Crystal record: Pt3NiSe4 (R3m)

Pt3NiSe4 was derived from Pt3NiTe4 (R3m; itself made from PtTe by substitution) by replacing Te by Se.

Structure relaxed by rev-vdW-DF2 in the program VASP.

Computing times, on virtual CPUs of a shared server
Method | k-points | One run
rev-vdW-DF2 (VASP) | 11×11×11 | 2.3 min on 6 CPUs
r2SCAN+rVV10 (VASP) | 11×11×11 | 11 min on 8 CPUs
One run is the wall time to compute the 8-atom cell from scratch, at fixed geometry with those k-points, plus any analysis of its bands, orbitals and charges, which differs between methods.

The density of states is a broadened average over interpolated bands, and can be 20% or more from the value at the Fermi level itself. The properties listed below are for a state with no moment on Ni.

The crystal is trigonal (R3m). Its primitive cell in fractional coordinates:
a, b, c = 3.716, 3.716, 12.918 Å; α, β, γ = 98.27°, 90°, 60°
Ni 0.1883 0.6235 0.4352
Se 0.5449 0.9101 0.3652
Se 0.9473 0.1055 0.1582
Se 0.052 0.8959 0.8439
Se 0.4514 0.0972 0.6458
Pt 0.6875 0.625 0.9374
Pt 0.8171 0.3658 0.5487
Pt 0.3115 0.377 0.0655

Property | rev-vdW-DF2
Formation energy (eV/atom) | −0.241
Volume per atom (Å³) | 19.05
Density of states at E_F (states/eV per atom) | 0.56

It has no band gap in rev-vdW-DF2, and the states at the Fermi level are mainly Se p and Pt d.